Relaxed structures: Hf3Ta3BC5

The amount of Ti in Hf3Ta3BC5 was varied, by putting it in place of one Ta atom (next to 1 B and 5 C) in cells of 36 and 24 atoms. In each cell the atoms and the lattice relaxed.

Ti substituting for Ta (next to 1 B and 5 C) in Hf3Ta3BC5 (Cm), 11.1% Ti, relaxed in PBEsol:
36
Lattice="-1.4687 -3.2015 6.2531 6.9831 -4.8044 0.0005 6.9816 4.8023 0.0013" pbc="T T T"
Ta 7.016 -1.619 0.009
Ti 0.041 0 0.021
Ta 7.013 1.616 0.015
C 9.175 -1.602 0.562
C 2.179 0 0.565
C 9.174 1.6 0.564
Ta 4.414 -3.205 1.065
Ta 11.398 -1.601 1.068
Ta 4.421 0 1.069
C 6.629 -3.208 1.528
C 6.624 0 1.537
C 6.629 3.207 1.529
Ta 8.795 -3.212 2.068
Ta 1.807 -1.593 2.071
Ta 8.794 0 2.077
C 4.016 -1.601 2.557
C 10.996 -0.002 2.558
C 4.015 1.6 2.558
Hf 6.247 -4.803 3.106
Hf 6.246 -1.602 3.122
Hf 6.24 1.6 3.138
C 8.453 -4.805 3.594
C 1.469 -3.202 3.592
C 8.452 -1.602 3.593
Hf 3.679 -3.203 4.137
Hf 10.665 -1.603 4.139
Hf 3.681 0.001 4.139
C 5.88 -6.406 4.742
C 5.885 -3.203 4.736
C 5.88 0 4.742
Hf 8.077 -3.204 5.211
Hf 1.085 -1.606 5.214
Hf 8.067 0.005 5.221
B 3.337 -4.803 5.783
B 10.335 -3.203 5.793
B 3.337 -1.601 5.785

Ti substituting for Ta (next to 1 B and 5 C) in Hf3Ta3BC5 (Cm), 16.7% Ti, relaxed in PBEsol:
24
Lattice="-0.001 6.3998 -0.0011 1.4684 0.0009 -6.2513 -6.976 -1.5988 -0.0001" pbc="T T T"
Ta -5.48 1.601 -6.243
Ti -5.469 4.803 -6.231
C -3.319 1.601 -5.69
C -3.334 4.802 -5.688
Ta -1.096 1.599 -5.186
Ta -1.087 4.803 -5.184
C -5.863 -0.004 -4.725
C -5.864 3.207 -4.724
Ta -3.699 -0.005 -4.183
Ta -3.704 3.207 -4.185
C -1.497 0 -3.695
C -1.495 3.201 -3.696
Hf 0.728 0.001 -3.131
Hf 0.731 3.2 -3.131
C -4.042 1.601 -2.662
C -4.039 4.801 -2.661
Hf -1.83 1.599 -2.115
Hf -1.83 4.802 -2.115
C -6.607 0.001 -1.513
C -6.611 3.202 -1.515
Hf -4.422 -0.004 -1.037
Hf -4.426 3.206 -1.038
B -2.158 0 -0.462
B -2.178 3.2 -0.472
